Relaxed structures: In7N2P4As

A uniaxial stress strained In7N2P4As along [11-20]. Positive strain is tensile. Indices refer to the conventional cell of the ordered crystal (R3m). The atoms and the rest of the lattice relaxed, so that the only stress is the imposed one.

In7N2P4As (R3m), relaxed in r2SCAN+D4:
{"group": "R3m", "cell": {"a": 4.0, "c": 69.189}, "sites": [["As", "3a", 0, 0, 0.3176], ["In", "3a", 0, 0, 0.0001], ["In", "3a", 0, 0, 0.1399], ["In", "3a", 0, 0, 0.2796], ["In", "3a", 0, 0, 0.4341], ["In", "3a", 0, 0, 0.5739], ["In", "3a", 0, 0, 0.7171], ["In", "3a", 0, 0, 0.8569], ["N", "3a", 0, 0, 0.4654], ["N", "3a", 0, 0, 0.6053], ["P", "3a", 0, 0, 0.0365], ["P", "3a", 0, 0, 0.1766], ["P", "3a", 0, 0, 0.7535], ["P", "3a", 0, 0, 0.8935]]}

In7N2P4As (R3m), relaxed in HISS:
{"group": "R3m", "cell": {"a": 3.979, "c": 68.832}, "sites": [["As", "3a", 0, 0, 0.6822], ["In", "3a", 0, 0, 0.1431], ["In", "3a", 0, 0, 0.283], ["In", "3a", 0, 0, 0.426], ["In", "3a", 0, 0, 0.566], ["In", "3a", 0, 0, 0.7201], ["In", "3a", 0, 0, 0.8601], ["In", "3a", 0, 0, 0], ["N", "3a", 0, 0, 0.3947], ["N", "3a", 0, 0, 0.5349], ["P", "3a", 0, 0, 0.1064], ["P", "3a", 0, 0, 0.2465], ["P", "3a", 0, 0, 0.8234], ["P", "3a", 0, 0, 0.9635]]}

In7N2P4As (R3m), -0.75% uniaxial strain along [11-20], relaxed in r2SCAN:
{"group": "Cm", "cell": {"a": 6.975, "b": 3.984, "c": 23.261, "beta": 95.5}, "sites": [["As", "2a", 0.1823, 0.5, 0.047], ["In", "2a", 0.0657, 0.5, 0.6977], ["In", "2a", 0.1421, 0, 0.4292], ["In", "2a", 0.2211, 0.5, 0.161], ["In", "2a", 0.2824, 0, 0.8488], ["In", "2a", 0.361, 0.5, 0.5804], ["In", "2a", 0.4258, 0, 0.2781], ["In", "2a", 0.4985, 0.5, 0.9997], ["N", "2a", 0.0347, 0.5, 0.6041], ["N", "2a", 0.3946, 0, 0.1841], ["P", "2a", 0.1072, 0, 0.3195], ["P", "2a", 0.2473, 0, 0.7395], ["P", "2a", 0.3235, 0.5, 0.4702], ["P", "2a", 0.464, 0.5, 0.8905]]}

In7N2P4As (R3m), -0.75% uniaxial strain along [11-20], relaxed in PBEsol:
{"group": "Cm", "cell": {"a": 6.937, "b": 3.964, "c": 23.201, "beta": 95.48}, "sites": [["As", "2a", 0.1823, 0.5, 0.0473], ["In", "2a", 0.0657, 0.5, 0.6975], ["In", "2a", 0.1421, 0, 0.4292], ["In", "2a", 0.221, 0.5, 0.1616], ["In", "2a", 0.2823, 0, 0.8485], ["In", "2a", 0.3608, 0.5, 0.5805], ["In", "2a", 0.4258, 0, 0.2782], ["In", "2a", 0.4987, 0.5, 0.9993], ["N", "2a", 0.0347, 0.5, 0.6039], ["N", "2a", 0.3947, 0, 0.1841], ["P", "2a", 0.1073, 0, 0.3198], ["P", "2a", 0.2473, 0, 0.7395], ["P", "2a", 0.3234, 0.5, 0.4703], ["P", "2a", 0.4638, 0.5, 0.8904]]}

In7N2P4As (R3m), -0.75% uniaxial strain along [11-20], relaxed in r2SCAN+D4:
{"group": "Cm", "cell": {"a": 6.95, "b": 3.97, "c": 23.198, "beta": 95.48}, "sites": [["As", "2a", 0.1822, 0.5, 0.0472], ["In", "2a", 0.0657, 0.5, 0.6976], ["In", "2a", 0.1421, 0, 0.4292], ["In", "2a", 0.2211, 0.5, 0.1611], ["In", "2a", 0.2823, 0, 0.8487], ["In", "2a", 0.3609, 0.5, 0.5804], ["In", "2a", 0.4258, 0, 0.2781], ["In", "2a", 0.4984, 0.5, 0.9997], ["N", "2a", 0.0348, 0.5, 0.604], ["N", "2a", 0.3946, 0, 0.184], ["P", "2a", 0.1073, 0, 0.3196], ["P", "2a", 0.2473, 0, 0.7396], ["P", "2a", 0.3235, 0.5, 0.4703], ["P", "2a", 0.464, 0.5, 0.8906]]}

In7N2P4As (R3m), -0.75% uniaxial strain along [11-20], relaxed in HSE06:
{"group": "Cm", "cell": {"a": 6.965, "b": 3.977, "c": 23.239, "beta": 95.49}, "sites": [["As", "2a", 0.1823, 0.5, 0.047], ["In", "2a", 0.0657, 0.5, 0.6977], ["In", "2a", 0.1421, 0, 0.4292], ["In", "2a", 0.2215, 0.5, 0.1611], ["In", "2a", 0.2822, 0, 0.8488], ["In", "2a", 0.3612, 0.5, 0.5803], ["In", "2a", 0.4259, 0, 0.2781], ["In", "2a", 0.4979, 0.5, 0.9996], ["N", "2a", 0.0347, 0.5, 0.6043], ["N", "2a", 0.3948, 0, 0.1844], ["P", "2a", 0.1073, 0, 0.3196], ["P", "2a", 0.2471, 0, 0.7394], ["P", "2a", 0.3235, 0.5, 0.4702], ["P", "2a", 0.4638, 0.5, 0.8904]]}

In7N2P4As (R3m), -0.75% uniaxial strain along [11-20], relaxed in HISS:
{"group": "Cm", "cell": {"a": 6.912, "b": 3.949, "c": 23.079, "beta": 95.5}, "sites": [["As", "2a", 0.1823, 0.5, 0.0469], ["In", "2a", 0.0656, 0.5, 0.6979], ["In", "2a", 0.1421, 0, 0.4291], ["In", "2a", 0.2214, 0.5, 0.1604], ["In", "2a", 0.2823, 0, 0.8491], ["In", "2a", 0.361, 0.5, 0.5801], ["In", "2a", 0.4259, 0, 0.2779], ["In", "2a", 0.4985, 0.5, 0.9999], ["N", "2a", 0.0346, 0.5, 0.6046], ["N", "2a", 0.3948, 0, 0.1842], ["P", "2a", 0.1073, 0, 0.3194], ["P", "2a", 0.247, 0, 0.7396], ["P", "2a", 0.3234, 0.5, 0.4702], ["P", "2a", 0.4637, 0.5, 0.8906]]}

In7N2P4As (R3m), -1.5% uniaxial strain along [11-20], relaxed in r2SCAN:
{"group": "Cm", "cell": {"a": 6.996, "b": 3.954, "c": 23.282, "beta": 95.28}, "sites": [["As", "2a", 0.1823, 0.5, 0.0471], ["In", "2a", 0.0655, 0.5, 0.6976], ["In", "2a", 0.1411, 0, 0.4291], ["In", "2a", 0.2217, 0.5, 0.1609], ["In", "2a", 0.2817, 0, 0.8487], ["In", "2a", 0.3617, 0.5, 0.5803], ["In", "2a", 0.4254, 0, 0.278], ["In", "2a", 0.4975, 0.5, 0.9997], ["N", "2a", 0.0348, 0.5, 0.6042], ["N", "2a", 0.3945, 0, 0.1842], ["P", "2a", 0.1078, 0, 0.3196], ["P", "2a", 0.2481, 0, 0.7396], ["P", "2a", 0.3235, 0.5, 0.4703], ["P", "2a", 0.4643, 0.5, 0.8906]]}

In7N2P4As (R3m), -1.5% uniaxial strain along [11-20], relaxed in PBEsol:
{"group": "Cm", "cell": {"a": 6.957, "b": 3.934, "c": 23.233, "beta": 95.26}, "sites": [["As", "2a", 0.1822, 0.5, 0.0475], ["In", "2a", 0.0656, 0.5, 0.6973], ["In", "2a", 0.1411, 0, 0.4291], ["In", "2a", 0.2215, 0.5, 0.1616], ["In", "2a", 0.2815, 0, 0.8483], ["In", "2a", 0.3614, 0.5, 0.5805], ["In", "2a", 0.4256, 0, 0.2781], ["In", "2a", 0.4973, 0.5, 0.9991], ["N", "2a", 0.0348, 0.5, 0.6039], ["N", "2a", 0.3948, 0, 0.1841], ["P", "2a", 0.1082, 0, 0.3199], ["P", "2a", 0.2482, 0, 0.7396], ["P", "2a", 0.3235, 0.5, 0.4705], ["P", "2a", 0.4642, 0.5, 0.8905]]}

In7N2P4As (R3m), -1.5% uniaxial strain along [11-20], relaxed in r2SCAN+D4:
{"group": "Cm", "cell": {"a": 6.971, "b": 3.94, "c": 23.219, "beta": 95.26}, "sites": [["As", "2a", 0.1822, 0.5, 0.0473], ["In", "2a", 0.0655, 0.5, 0.6975], ["In", "2a", 0.1412, 0, 0.4291], ["In", "2a", 0.2216, 0.5, 0.161], ["In", "2a", 0.2817, 0, 0.8487], ["In", "2a", 0.3617, 0.5, 0.5803], ["In", "2a", 0.4255, 0, 0.278], ["In", "2a", 0.4973, 0.5, 0.9996], ["N", "2a", 0.0349, 0.5, 0.604], ["N", "2a", 0.3946, 0, 0.184], ["P", "2a", 0.108, 0, 0.3197], ["P", "2a", 0.2481, 0, 0.7396], ["P", "2a", 0.3235, 0.5, 0.4704], ["P", "2a", 0.4643, 0.5, 0.8907]]}

In7N2P4As (R3m), -1.5% uniaxial strain along [11-20], relaxed in HSE06:
{"group": "Cm", "cell": {"a": 6.985, "b": 3.947, "c": 23.261, "beta": 95.28}, "sites": [["As", "2a", 0.1822, 0.5, 0.0471], ["In", "2a", 0.0654, 0.5, 0.6976], ["In", "2a", 0.1412, 0, 0.4291], ["In", "2a", 0.2222, 0.5, 0.161], ["In", "2a", 0.2815, 0, 0.8487], ["In", "2a", 0.3621, 0.5, 0.5802], ["In", "2a", 0.4256, 0, 0.278], ["In", "2a", 0.4968, 0.5, 0.9995], ["N", "2a", 0.0346, 0.5, 0.6043], ["N", "2a", 0.3947, 0, 0.1844], ["P", "2a", 0.108, 0, 0.3197], ["P", "2a", 0.2479, 0, 0.7395], ["P", "2a", 0.3235, 0.5, 0.4703], ["P", "2a", 0.4641, 0.5, 0.8905]]}

In7N2P4As (R3m), -1.5% uniaxial strain along [11-20], relaxed in HISS:
{"group": "Cm", "cell": {"a": 6.931, "b": 3.92, "c": 23.107, "beta": 95.29}, "sites": [["As", "2a", 0.1823, 0.5, 0.047], ["In", "2a", 0.0653, 0.5, 0.6978], ["In", "2a", 0.1411, 0, 0.429], ["In", "2a", 0.2223, 0.5, 0.1605], ["In", "2a", 0.2815, 0, 0.8489], ["In", "2a", 0.362, 0.5, 0.5801], ["In", "2a", 0.4257, 0, 0.2779], ["In", "2a", 0.4972, 0.5, 0.9997], ["N", "2a", 0.0345, 0.5, 0.6046], ["N", "2a", 0.3947, 0, 0.1843], ["P", "2a", 0.108, 0, 0.3196], ["P", "2a", 0.2477, 0, 0.7397], ["P", "2a", 0.3235, 0.5, 0.4704], ["P", "2a", 0.464, 0.5, 0.8907]]}

In7N2P4As (R3m), -2.25% uniaxial strain along [11-20], relaxed in r2SCAN:
{"group": "Cm", "cell": {"a": 7.018, "b": 3.924, "c": 23.299, "beta": 95.06}, "sites": [["As", "2a", 0.1821, 0.5, 0.0472], ["In", "2a", 0.0652, 0.5, 0.6976], ["In", "2a", 0.1404, 0, 0.429], ["In", "2a", 0.2225, 0.5, 0.1609], ["In", "2a", 0.2809, 0, 0.8486], ["In", "2a", 0.3626, 0.5, 0.5802], ["In", "2a", 0.4252, 0, 0.2779], ["In", "2a", 0.4961, 0.5, 0.9996], ["N", "2a", 0.0348, 0.5, 0.6042], ["N", "2a", 0.3945, 0, 0.1842], ["P", "2a", 0.1086, 0, 0.3197], ["P", "2a", 0.2488, 0, 0.7397], ["P", "2a", 0.3237, 0.5, 0.4704], ["P", "2a", 0.4645, 0.5, 0.8907]]}

In7N2P4As (R3m), -2.25% uniaxial strain along [11-20], relaxed in PBEsol:
{"group": "Cm", "cell": {"a": 6.977, "b": 3.904, "c": 23.277, "beta": 95.05}, "sites": [["As", "2a", 0.182, 0.5, 0.0477], ["In", "2a", 0.0654, 0.5, 0.6971], ["In", "2a", 0.1401, 0, 0.429], ["In", "2a", 0.2219, 0.5, 0.1619], ["In", "2a", 0.2808, 0, 0.848], ["In", "2a", 0.362, 0.5, 0.5806], ["In", "2a", 0.4254, 0, 0.2779], ["In", "2a", 0.4957, 0.5, 0.9988], ["N", "2a", 0.0351, 0.5, 0.6039], ["N", "2a", 0.3949, 0, 0.1842], ["P", "2a", 0.1093, 0, 0.3201], ["P", "2a", 0.2491, 0, 0.7396], ["P", "2a", 0.3237, 0.5, 0.4707], ["P", "2a", 0.4645, 0.5, 0.8905]]}

In7N2P4As (R3m), -2.25% uniaxial strain along [11-20], relaxed in r2SCAN+D4:
{"group": "Cm", "cell": {"a": 6.993, "b": 3.91, "c": 23.237, "beta": 95.04}, "sites": [["As", "2a", 0.182, 0.5, 0.0474], ["In", "2a", 0.0654, 0.5, 0.6975], ["In", "2a", 0.1402, 0, 0.429], ["In", "2a", 0.2222, 0.5, 0.1609], ["In", "2a", 0.281, 0, 0.8486], ["In", "2a", 0.3624, 0.5, 0.5803], ["In", "2a", 0.4252, 0, 0.2779], ["In", "2a", 0.496, 0.5, 0.9996], ["N", "2a", 0.035, 0.5, 0.604], ["N", "2a", 0.3946, 0, 0.1841], ["P", "2a", 0.1087, 0, 0.3198], ["P", "2a", 0.2489, 0, 0.7397], ["P", "2a", 0.3236, 0.5, 0.4705], ["P", "2a", 0.4647, 0.5, 0.8908]]}

In7N2P4As (R3m), -2.25% uniaxial strain along [11-20], relaxed in HSE06:
{"group": "Cm", "cell": {"a": 7.01, "b": 3.917, "c": 23.279, "beta": 95.07}, "sites": [["As", "2a", 0.1819, 0.5, 0.0473], ["In", "2a", 0.0653, 0.5, 0.6974], ["In", "2a", 0.1404, 0, 0.4291], ["In", "2a", 0.2232, 0.5, 0.1613], ["In", "2a", 0.2808, 0, 0.8485], ["In", "2a", 0.3635, 0.5, 0.58], ["In", "2a", 0.4254, 0, 0.2781], ["In", "2a", 0.4945, 0.5, 0.9993], ["N", "2a", 0.0347, 0.5, 0.6043], ["N", "2a", 0.3945, 0, 0.1846], ["P", "2a", 0.1086, 0, 0.3198], ["P", "2a", 0.2489, 0, 0.7395], ["P", "2a", 0.3237, 0.5, 0.4704], ["P", "2a", 0.4646, 0.5, 0.8905]]}

In7N2P4As (R3m), -2.25% uniaxial strain along [11-20], relaxed in HISS:
{"group": "Cm", "cell": {"a": 6.954, "b": 3.89, "c": 23.135, "beta": 95.08}, "sites": [["As", "2a", 0.1821, 0.5, 0.0473], ["In", "2a", 0.0652, 0.5, 0.6975], ["In", "2a", 0.1405, 0, 0.429], ["In", "2a", 0.2231, 0.5, 0.161], ["In", "2a", 0.2807, 0, 0.8486], ["In", "2a", 0.3633, 0.5, 0.5798], ["In", "2a", 0.4255, 0, 0.278], ["In", "2a", 0.495, 0.5, 0.9994], ["N", "2a", 0.0345, 0.5, 0.6045], ["N", "2a", 0.3945, 0, 0.1845], ["P", "2a", 0.1087, 0, 0.3197], ["P", "2a", 0.2487, 0, 0.7396], ["P", "2a", 0.3237, 0.5, 0.4704], ["P", "2a", 0.4644, 0.5, 0.8907]]}

In7N2P4As (R3m), -2.25% uniaxial strain along [11-20], other dimensions held, relaxed in r2SCAN:
{"group": "Cm", "cell": {"a": 6.952, "b": 3.924, "c": 23.243, "beta": 95.72}, "sites": [["As", "2a", 0.1833, 0.5, 0.0475], ["In", "2a", 0.0661, 0.5, 0.6974], ["In", "2a", 0.1402, 0, 0.429], ["In", "2a", 0.2199, 0.5, 0.161], ["In", "2a", 0.2815, 0, 0.8486], ["In", "2a", 0.3608, 0.5, 0.5803], ["In", "2a", 0.4253, 0, 0.2779], ["In", "2a", 0.4972, 0.5, 0.9995], ["N", "2a", 0.0345, 0.5, 0.604], ["N", "2a", 0.3934, 0, 0.184], ["P", "2a", 0.1089, 0, 0.3198], ["P", "2a", 0.2498, 0, 0.7398], ["P", "2a", 0.3238, 0.5, 0.4705], ["P", "2a", 0.4654, 0.5, 0.8908]]}

In7N2P4As (R3m), -2.25% uniaxial strain along [11-20], other dimensions held, relaxed in PBEsol:
{"group": "Cm", "cell": {"a": 6.917, "b": 3.904, "c": 23.177, "beta": 95.71}, "sites": [["As", "2a", 0.1835, 0.5, 0.0478], ["In", "2a", 0.0663, 0.5, 0.6971], ["In", "2a", 0.1397, 0, 0.429], ["In", "2a", 0.2195, 0.5, 0.1618], ["In", "2a", 0.2814, 0, 0.8481], ["In", "2a", 0.3605, 0.5, 0.5805], ["In", "2a", 0.4253, 0, 0.2779], ["In", "2a", 0.497, 0.5, 0.999], ["N", "2a", 0.0346, 0.5, 0.6037], ["N", "2a", 0.3934, 0, 0.1839], ["P", "2a", 0.1093, 0, 0.3201], ["P", "2a", 0.2503, 0, 0.7397], ["P", "2a", 0.3236, 0.5, 0.4707], ["P", "2a", 0.4655, 0.5, 0.8907]]}

In7N2P4As (R3m), -2.25% uniaxial strain along [11-20], other dimensions held, relaxed in r2SCAN+D4:
{"group": "Cm", "cell": {"a": 6.928, "b": 3.91, "c": 23.178, "beta": 95.72}, "sites": [["As", "2a", 0.3167, 0, 0.9524], ["In", "2a", 0.0029, 0, 0.0005], ["In", "2a", 0.0747, 0.5, 0.7222], ["In", "2a", 0.1394, 0, 0.4197], ["In", "2a", 0.2185, 0.5, 0.1515], ["In", "2a", 0.2804, 0, 0.839], ["In", "2a", 0.3599, 0.5, 0.571], ["In", "2a", 0.4338, 0, 0.3027], ["N", "2a", 0.1066, 0.5, 0.8161], ["N", "2a", 0.4654, 0, 0.3962], ["P", "2a", 0.0346, 0, 0.1091], ["P", "2a", 0.1762, 0, 0.5294], ["P", "2a", 0.25, 0.5, 0.2602], ["P", "2a", 0.391, 0.5, 0.6801]]}

In7N2P4As (R3m), -2.25% uniaxial strain along [11-20], other dimensions held, relaxed in HSE06:
{"group": "Cm", "cell": {"a": 6.941, "b": 3.917, "c": 23.222, "beta": 95.72}, "sites": [["As", "2a", 0.3169, 0, 0.9525], ["In", "2a", 0.0037, 0, 0.0006], ["In", "2a", 0.0745, 0.5, 0.7221], ["In", "2a", 0.1388, 0, 0.4199], ["In", "2a", 0.2187, 0.5, 0.1515], ["In", "2a", 0.2795, 0, 0.8389], ["In", "2a", 0.3597, 0.5, 0.571], ["In", "2a", 0.434, 0, 0.3026], ["N", "2a", 0.1063, 0.5, 0.8157], ["N", "2a", 0.4655, 0, 0.3959], ["P", "2a", 0.0349, 0, 0.1093], ["P", "2a", 0.1762, 0, 0.5295], ["P", "2a", 0.2504, 0.5, 0.2603], ["P", "2a", 0.3911, 0.5, 0.6802]]}

In7N2P4As (R3m), -2.25% uniaxial strain along [11-20], other dimensions held, relaxed in HISS:
{"group": "Cm", "cell": {"a": 6.892, "b": 3.89, "c": 23.058, "beta": 95.72}, "sites": [["As", "2a", 0.3168, 0, 0.9526], ["In", "2a", 0.0036, 0, 0.0005], ["In", "2a", 0.0744, 0.5, 0.7222], ["In", "2a", 0.1388, 0, 0.42], ["In", "2a", 0.2188, 0.5, 0.1513], ["In", "2a", 0.2794, 0, 0.8392], ["In", "2a", 0.3597, 0.5, 0.5711], ["In", "2a", 0.4341, 0, 0.3025], ["N", "2a", 0.1061, 0.5, 0.8158], ["N", "2a", 0.4656, 0, 0.3957], ["P", "2a", 0.035, 0, 0.1092], ["P", "2a", 0.1761, 0, 0.5294], ["P", "2a", 0.2505, 0.5, 0.2602], ["P", "2a", 0.3909, 0.5, 0.6802]]}
